Relaxed structures: Ti5Co4Al

Biaxial strain was applied to Ti5Co4Al in the (110) plane. Positive strain is tensile. Indices refer to the conventional cell of the ordered crystal (P4/mmm). The atoms and the rest of the lattice relaxed, so that the only stress is the imposed one.

Ti5Co4Al (P4/mmm), -1% biaxial strain in the (110) plane, spin-polarized, relaxed in PBEsol (VASP):
{"group": "Cmmm", "cell": {"a": 4.024, "b": 4.107, "c": 15.963}, "sites": [["Al", "2c", 0, 0.5, 0.5], ["Co", "4l", 0, 0.5, 0.0935], ["Co", "4l", 0, 0.5, 0.277], ["Ti", "2a", 0, 0, 0], ["Ti", "4k", 0, 0, 0.1876], ["Ti", "4k", 0, 0, 0.377]]}

Ti5Co4Al (P4/mmm), -2% biaxial strain in the (110) plane, spin-polarized, relaxed in PBEsol (VASP):
{"group": "Cmmm", "cell": {"a": 3.983, "b": 4.151, "c": 15.802}, "sites": [["Al", "2c", 0, 0.5, 0.5], ["Co", "4l", 0, 0.5, 0.0937], ["Co", "4l", 0, 0.5, 0.2782], ["Ti", "2a", 0, 0, 0], ["Ti", "4k", 0, 0, 0.1881], ["Ti", "4k", 0, 0, 0.378]]}

Ti5Co4Al (P4/mmm), -3% biaxial strain in the (110) plane, spin-polarized, relaxed in PBEsol (VASP):
{"group": "Cmmm", "cell": {"a": 3.943, "b": 4.196, "c": 15.641}, "sites": [["Al", "2c", 0, 0.5, 0.5], ["Co", "4l", 0, 0.5, 0.0938], ["Co", "4l", 0, 0.5, 0.2793], ["Ti", "2a", 0, 0, 0], ["Ti", "4k", 0, 0, 0.1886], ["Ti", "4k", 0, 0, 0.3788]]}

Ti5Co4Al (P4/mmm), -3% biaxial strain in the (110) plane, other dimensions held, spin-polarized, relaxed in PBEsol (VASP):
{"group": "Cmmm", "cell": {"a": 3.943, "b": 4.065, "c": 15.641}, "sites": [["Al", "2c", 0, 0.5, 0.5], ["Co", "4l", 0, 0.5, 0.0945], ["Co", "4l", 0, 0.5, 0.2799], ["Ti", "2a", 0, 0, 0], ["Ti", "4k", 0, 0, 0.1891], ["Ti", "4k", 0, 0, 0.3795]]}
